Relaxed structures: Al3PSb2

One point defect at a time was put into Al3PSb2: Sb vacancy; P-on-Sb antisite. The perfect cell has 30 atoms. Its lattice was held, and the atoms relaxed.

Al3PSb2 (Cm), relaxed in r2SCAN:
{"group": "Cm", "cell": {"a": 7.266, "b": 12.598, "c": 4.199, "beta": 125.3}, "sites": [["Al", "2a", 0.4667, 0.5, 0.9665], ["Al", "4b", 0.0173, 0.3469, 0.0174], ["P", "2a", 0.2529, 0.5, 0.2528], ["Sb", "4b", 0.2479, 0.1647, 0.248]]}

A neutral Sb vacancy in Al3PSb2 (Cm), 30-atom cell, relaxed in r2SCAN:
29
Lattice="6.2989 6.2978 2.9649 6.2989 -6.2978 -2.9649 0 8.3971 -5.9298" pbc="T T T"
Al 7.991 4.202 -6.03
Al 4.401 8.408 -5.86
Al 4.343 4.044 -5.839
Al 8.294 8.442 -5.768
Sb 2.087 8.362 -4.49
P 6.305 -4.181 -4.448
P 6.304 -0.068 -4.442
Sb 2.026 4.201 -4.448
P 6.288 4.194 -4.407
Sb 10.547 8.077 -4.358
P 6.301 8.449 -4.424
Al 6.311 2.052 -3.169
Al 6.336 -2.126 -3.148
Al 6.296 6.348 -3.143
Al 6.157 10.526 -3.08
Al 1.951 2.068 -2.879
Al 10.721 2.727 -2.885
Al 10.728 5.625 -2.913
Al 1.978 6.298 -2.807
Sb 4.225 -2.177 -1.488
Sb 8.426 -2.034 -1.475
Sb 8.425 2.118 -1.521
Sb 4.237 2.178 -1.497
Sb 8.424 6.232 -1.529
Sb 4.257 6.632 -1.426
Al 8.189 4.177 0.123
Al 4.399 4.365 0.061
P 6.265 4.211 1.528
Al 6.233 6.308 2.76

A neutral Sb vacancy in Al3PSb2 (Cm), 30-atom cell, relaxed in PBEsol:
29
Lattice="6.2799 6.2833 2.9544 6.2799 -6.2833 -2.9544 0 8.3777 -5.9087" pbc="T T T"
Al 8.067 4.196 -5.943
Al 4.338 4.029 -5.819
Al 4.386 8.386 -5.843
Al 8.269 8.433 -5.746
Sb 2.083 8.357 -4.469
P 6.272 -0.069 -4.427
Sb 2.006 4.191 -4.436
P 6.279 4.188 -4.393
P 6.277 8.437 -4.398
Sb 10.512 8.041 -4.333
Al 6.287 2.054 -3.167
Al 6.312 -2.131 -3.146
Al 6.279 6.329 -3.14
Al 6.092 10.495 -3.043
Al 1.947 2.06 -2.871
Al 10.694 2.736 -2.917
Al 10.697 5.598 -2.927
Al 1.965 6.286 -2.798
Sb 4.205 -2.181 -1.491
Sb 8.394 -2.028 -1.464
Sb 8.413 2.112 -1.538
Sb 4.225 2.185 -1.487
Sb 8.407 6.211 -1.531
Sb 4.244 6.629 -1.424
Al 8.151 4.156 0.122
Al 4.383 4.371 0.07
P 6.238 4.19 1.546
P 6.273 8.388 1.462
Al 6.209 6.299 2.751

A neutral P-on-Sb antisite in Al3PSb2 (Cm), 30-atom cell, relaxed in r2SCAN:
30
Lattice="6.2989 6.2978 2.9649 6.2989 -6.2978 -2.9649 0 8.3971 -5.9298" pbc="T T T"
Al 4.402 4.167 -5.83
Al 4.364 8.391 -5.827
Al 8.222 8.435 -5.814
Al 8.417 4.199 -5.714
P 6.269 -0.047 -4.471
Sb 2.063 4.196 -4.471
P 10.542 4.198 -4.452
P 6.362 4.191 -4.438
Sb 10.519 8.339 -4.447
Sb 2.081 8.435 -4.438
P 6.275 8.433 -4.399
Al 6.315 -2.123 -3.159
Al 6.279 2.08 -3.184
Al 6.302 6.296 -3.164
Al 10.66 2.264 -2.992
Al 10.659 6.119 -2.975
Al 6.157 10.502 -3.033
Al 1.951 2.091 -2.882
Al 1.925 6.296 -2.874
Sb 4.221 -2.124 -1.501
Sb 4.226 2.124 -1.479
Sb 8.386 2.112 -1.542
Sb 8.394 6.256 -1.509
Sb 4.221 6.356 -1.502
Sb 8.381 -2.107 -1.436
Al 8.193 4.168 0.122
Al 4.359 4.252 0.125
P 6.276 8.421 1.433
P 6.269 4.193 1.554
Al 6.28 6.338 2.762

A neutral P-on-Sb antisite in Al3PSb2 (Cm), 30-atom cell, relaxed in PBEsol:
30
Lattice="6.2799 6.2833 2.9544 6.2799 -6.2833 -2.9544 0 8.3777 -5.9087" pbc="T T T"
Al 4.395 4.157 -5.81
Al 4.353 8.368 -5.808
Al 8.193 8.419 -5.792
Al 8.394 4.188 -5.689
Sb 2.061 4.187 -4.46
P 6.249 -0.048 -4.449
P 6.347 4.181 -4.417
P 10.511 4.188 -4.439
Sb 10.485 8.316 -4.43
Sb 2.074 8.418 -4.425
P 6.255 8.416 -4.377
Al 6.257 2.074 -3.177
Al 6.284 6.283 -3.157
Al 6.298 -2.119 -3.149
Al 10.631 2.262 -2.984
Al 10.629 6.1 -2.964
Al 6.137 10.478 -3.023
Al 1.946 2.086 -2.872
Al 1.915 6.283 -2.865
Sb 4.204 -2.121 -1.502
Sb 4.213 2.123 -1.47
Sb 8.362 2.106 -1.543
Sb 8.371 6.24 -1.504
Sb 4.206 6.344 -1.499
Sb 8.354 -2.103 -1.427
Al 4.347 4.248 0.128
Al 8.161 4.155 0.121
P 6.256 8.401 1.429
P 6.249 4.183 1.558
Al 6.26 6.326 2.75
